BaGa6 (Cmcm)

This crystal was derived from NaSi6 (Cmcm) by replacing Si by Ge, then replacing Na by Ba, then replacing Ge by Ga.

Method
The geometry is from r2SCAN (our DFT code, 500 eV cutoff) under symmetry constraints. Values from PBEsol (our DFT code) and the machine-learned potential PET-OMAD-S follow a separate relaxation.

Computing times, on virtual CPUs of a shared AMD EPYC server
Method | k-points | One run
r2SCAN (our DFT code) | 8×8×3 | 2.5 min on 1 CPU
r2SCAN (GPAW) | 8×8×3 | not given
PBEsol (our DFT code) | 8×8×3 | 1.7 min on 1 CPU
HSE06 (our DFT code) | 8×8×3 | 56 s on 12 CPUs
HSEsol (our DFT code) | 8×8×3 | 44 s on 12 CPUs
PET-OMAD-S | n/a | under 1 s on 1 CPU
One run is the wall time to compute the 14-atom cell from scratch, at fixed geometry with those k-points, plus any analysis of its bands, orbitals and charges, which differs between methods.

An atom moved by 0.8 Å as the cell relaxed, so its bonds may not be those that it was built with. The density of states is a broadened average over interpolated bands, and can be 20% or more from the value at the Fermi level itself.

Properties
Property | Method and value
Formation energy (eV/atom) | r2SCAN gives −0.310, PBEsol gives −0.297, PET-OMAD-S gives −0.290
Volume per atom (Å³) | r2SCAN gives 21.97, PBEsol gives 21.40, PET-OMAD-S gives 21.39
Bulk modulus (GPa) | PET-OMAD-S gives 50
Density of states within 0.4 eV of E_F (states/eV per atom) | r2SCAN gives 0.30, PBEsol gives 0.33

It has no band gap in r2SCAN, and the states at the Fermi level are mainly Ga p and Ga s. It has none in HSE06 or HSEsol either.

Stability
At 0 K, PET-OMAD-S finds no imaginary vibration in a supercell of 56 atoms.

Structure
The crystal is orthorhombic (Cmcm). Its primitive cell in POSCAR format:
BaGa6
1.0
2.2147 -5.7767 0
2.2147 5.7767 0
0 0 12.0203
Ba Ga
2 12
Direct
0.8267 0.1733 0.25
0.1733 0.8267 0.75
0.8729 0.1271 0.6395
0.1271 0.8729 0.3605
0.1271 0.8729 0.1395
0.8729 0.1271 0.8605
0.6824 0.3176 0.5185
0.3176 0.6824 0.4815
0.3176 0.6824 0.0185
0.6824 0.3176 0.9815
0.4879 0.5121 0.6288
0.5121 0.4879 0.3712
0.5121 0.4879 0.1288
0.4879 0.5121 0.8712